CrMoO5 (P4/n)

The starting structure is that of VMoO5 (P4/n), with V replaced by Cr.

VASP relaxed the atoms and the lattice in PBE+U, with PBE PAW potentials (O, Cr_pv, Mo_pv), a 520 eV cutoff, Gaussian smearing of 0.05 eV, U = 3.7 eV on Cr d, U = 4.38 eV on Mo d and 3×3×6 k-points along the computed cell's own vectors. r2SCAN was run once at that geometry, with no U, from the same starting spins. Its potential for Cr has the 3p shell in the core. The spins are collinear and spin–orbit coupling is left out, so no moment has an orbital part. An atom's moment is the part within a sphere round it, so the atoms' moments needn't add up to the cell's. In a test, such moments on V to Ni lay typically 0.2 to 0.4 μB from measured ordered moments. In a test, a search of spin orders like the one below ended with antiparallel spins for three in four known antiferromagnets, and with parallel ones for seven in eight ferromagnets.

Computing times, on virtual CPUs of a shared server
Method | k-points | Work | Runs | Total CPU time
PBE+U (VASP) | 3×3×6 | 1 cell of 14 atoms, relaxed | 11 | 4.2 h
r2SCAN (VASP) | 3×3×6 | 1 cell of 14 atoms, fixed geometry | 1 | 9.1 min
A total includes any relaxation, mostly from another method's geometry, and further runs for band edges, spin states, other properties or references, whose cells and meshes can differ.

A machine-learned potential finds that the relaxed structure, once disturbed, distorts and gains about 8 meV per atom or more. In a metal, r2SCAN tends to overstate moments. The PBE+U formation energy is against the pure elements, each relaxed by the same method but with no U on Cr or Mo. It includes the fitted corrections of Wang et al. (2021) that the Materials Project uses: −0.687 eV for each O, −1.999 eV for each Cr and −3.202 eV for each Mo. In a test on known compounds, such values lay typically 0.05 eV per atom from measured enthalpies, and over 0.18 in one case of ten. It doesn't show whether the crystal is stable against other compounds.

The crystal is tetragonal, P4/n (No. 85, origin choice 1), with a = 6.904 Å, c = 3.738 Å. These and the sites are of the conventional cell, and the computed one has 14 atoms.

Element | Site | Position | Spin moment in PBE+U (μB) | Spin moment in r2SCAN (μB)
O | 8g | 0.4599, 0.2866, 0.2455 | −0.02 | 0.00
O | 2c | 0, 1/2, 0.2509 | −0.46 | −0.36
Cr | 2c | 1/2, 0, 0.2496 | 2.48 | 2.28
Mo | 2b | 0, 0, 1/2 | 0.07 | 0.06

Net spin moment of the 14-atom cell: PBE+U gives 4.00 μB, r2SCAN gives 4.00 μB
Formation energy: PBE+U gives −1.926 eV/atom
Volume: PBE+U gives 12.72 Å³ per atom

In PBE+U the state given has antiparallel spins that don't cancel, and no gap or one of under 0.1 eV. Its spins started with sizes of 4 μB on Cr and 1 μB on Mo. The crystal was first relaxed from a start with parallel spins, and two other patterns of signs were then tried at that geometry. The first state is the one given. The nearest other had antiparallel spins that cancel, and lay within 1 meV per atom of Cr of it, above or below. So small a difference leaves the true order open. The relaxation kept the symmetry of the atoms and their starting spins. Any distortions of under 0.02 Å were then averaged out.